Computed properties of Li3H3ICl2Br3 (Cm)

This crystal was derived from LiHClBr (Cm) by replacing 33.3% of the Cl by I in an ordered pattern.

The geometry is from r2SCAN (our DFT code, 500 eV cutoff) under symmetry constraints. Single-point runs followed with the hybrid HSE06 (our DFT code). Values from PBEsol (our DFT code) follow a separate relaxation.

Computing times, on virtual CPUs of a shared AMD EPYC server
Method | k-points | One run
r2SCAN (our DFT code) | 4×4×4 | 54 s on 1 CPU
PBEsol (our DFT code) | 4×4×4 | 31 s on 1 CPU
rSCAN (VASP) | 4×4×4 | not given
RS-DDH (VASP) | 3×3×3 | not given
HSE06 (our DFT code) | 3×3×3 | 64 s on 1 CPU
One run is the wall time to compute the 12-atom cell from scratch, at fixed geometry with those k-points, plus any analysis of its bands, orbitals and charges, which differs between methods. One run of RS-DDH (VASP) leaves out the run for its permittivity.

Spin-orbit coupling is left out of the properties listed below, though the crystal holds I. The formation energy's elemental references include the Br2 molecule and the I2 molecule.

Method | Band gap (eV) | Formation energy (eV/atom) | Volume per atom (Å³) | Mean static permittivity
r2SCAN | 4.89 | −1.099 | 24.31 | 4.8
HSE06 | 5.54 | n/a | n/a | n/a
PBEsol | 4.16 | −1.019 | 23.30 | 5.8

In r2SCAN the gap is direct in this ordered cell; the valence edge is mainly Br p and I p. Local-orbital LDA in the program SIESTA disagrees on the volume per atom, giving 20.30 Å³. The hybrid RS-DDH in the program VASP disagrees on the band gap, giving 7.08 eV. MS-PBEl in the program VASP has no result, as its relaxation didn't settle in 14 steps.

At 0 K, r2SCAN finds no imaginary vibration at the zone centre. Its r2SCAN energy of mixing from LiHClBr and LiHIBr in the Cm structure is +4 meV/atom.

data_Li3H3ICl2Br3
_symmetry_space_group_name_H-M 'Cm'
_symmetry_Int_Tables_number 8
_cell_length_a 7.196
_cell_length_b 12.572
_cell_length_c 7.364
_cell_angle_alpha 90
_cell_angle_beta 118.86
_cell_angle_gamma 90
loop_
_atom_site_label
_atom_site_fract_x
_atom_site_fract_y
_atom_site_fract_z
H1 0.6711 0 0.4185
H2 0.2108 0.1716 0.4786
Li1 0.009 0 0.0379
Li2 0.0016 0.331 0.9954
I1 0.9171 0 0.6137
Cl1 0.411 0.1645 0.6171
Br1 0.388 0 0.1002
Br2 0.3976 0.3291 0.127